Relaxed structures: GeZr2SiO8

The Zr and Ge atoms of GeZr2SiO8 were arranged in different patterns on the sites that they share. All patterns used one cell of 24 atoms with 6 of these sites, and the atoms and the lattice relaxed.

GeZr2SiO8 (Cmm2), Cmm2 order with 60% unlike pairs, relaxed in r2SCAN:
{"group": "Cmm2", "cell": {"a": 6.436, "b": 6.484, "c": 6.096}, "sites": [["Ge", "2b", 0, 0.5, 0.2645], ["O", "4d", 0.1809, 0, 0.712], ["O", "4d", 0.1958, 0, 0.2776], ["O", "4e", 0, 0.288, 0.4852], ["O", "4e", 0, 0.316, 0.0259], ["Si", "2a", 0, 0, 0.4903], ["Zr", "2a", 0, 0, 0.0059], ["Zr", "2b", 0, 0.5, 0.7381]]}

GeZr2SiO8 (Cmm2), Cmm2 order with 60% unlike pairs, relaxed in PBE:
{"group": "Cmm2", "cell": {"a": 6.507, "b": 6.557, "c": 6.133}, "sites": [["Ge", "2b", 0, 0.5, 0.2633], ["O", "4d", 0.181, 0, 0.7132], ["O", "4d", 0.194, 0, 0.2768], ["O", "4e", 0, 0.2883, 0.4874], ["O", "4e", 0, 0.3155, 0.0237], ["Si", "2a", 0, 0, 0.4916], ["Zr", "2a", 0, 0, 0.0056], ["Zr", "2b", 0, 0.5, 0.7374]]}

GeZr2SiO8 (Cmmm), Cmm2 order with 80% unlike pairs, relaxed in r2SCAN:
{"group": "Cmmm", "cell": {"a": 6.439, "b": 6.608, "c": 6.032}, "sites": [["Ge", "2a", 0, 0, 0], ["O", "4g", 0.2126, 0.5, 0], ["O", "4h", 0.2227, 0.5, 0.5], ["O", "8n", 0, 0.1797, 0.2629], ["Si", "2d", 0, 0, 0.5], ["Zr", "4l", 0, 0.5, 0.2539]]}

GeZr2SiO8 (Cmmm), Cmm2 order with 80% unlike pairs, relaxed in PBE:
{"group": "Cmmm", "cell": {"a": 6.507, "b": 6.67, "c": 6.074}, "sites": [["Ge", "2a", 0, 0, 0], ["O", "4g", 0.2106, 0.5, 0], ["O", "4h", 0.2209, 0.5, 0.5], ["O", "8n", 0, 0.1802, 0.2643], ["Si", "2d", 0, 0, 0.5], ["Zr", "4l", 0, 0.5, 0.2541]]}

GeZr2SiO8 (Imm2), relaxed in r2SCAN:
{"group": "Imm2", "cell": {"a": 6.476, "b": 6.544, "c": 12.092}, "sites": [["Ge", "2a", 0, 0, 0.5004], ["Ge", "2b", 0, 0.5, 0.6294], ["O", "4c", 0.1874, 0.5, 0.5145], ["O", "4c", 0.2083, 0.5, 0.74], ["O", "4c", 0.2097, 0.5, 0.998], ["O", "4c", 0.222, 0.5, 0.252], ["O", "4d", 0, 0.1771, 0.3674], ["O", "4d", 0, 0.1828, 0.8573], ["O", "4d", 0, 0.1854, 0.628], ["O", "4d", 0, 0.1857, 0.1453], ["Si", "2a", 0, 0, 0.2507], ["Si", "2a", 0, 0, 0.7443], ["Zr", "2a", 0, 0, 0.0011], ["Zr", "2b", 0, 0.5, 0.1278], ["Zr", "2b", 0, 0.5, 0.3752], ["Zr", "2b", 0, 0.5, 0.866]]}

GeZr2SiO8 (Imm2), relaxed in PBE:
{"group": "Imm2", "cell": {"a": 6.547, "b": 6.609, "c": 12.172}, "sites": [["Ge", "2a", 0, 0, 0.5002], ["Ge", "2b", 0, 0.5, 0.629], ["O", "4c", 0.1878, 0.5, 0.5135], ["O", "4c", 0.2075, 0.5, 0.9981], ["O", "4c", 0.2082, 0.5, 0.741], ["O", "4c", 0.2202, 0.5, 0.2524], ["O", "4d", 0, 0.1777, 0.3669], ["O", "4d", 0, 0.1827, 0.8577], ["O", "4d", 0, 0.1845, 0.6287], ["O", "4d", 0, 0.1856, 0.1447], ["Si", "2a", 0, 0, 0.2504], ["Si", "2a", 0, 0, 0.745], ["Zr", "2a", 0, 0, 0.001], ["Zr", "2b", 0, 0.5, 0.1277], ["Zr", "2b", 0, 0.5, 0.3747], ["Zr", "2b", 0, 0.5, 0.8661]]}
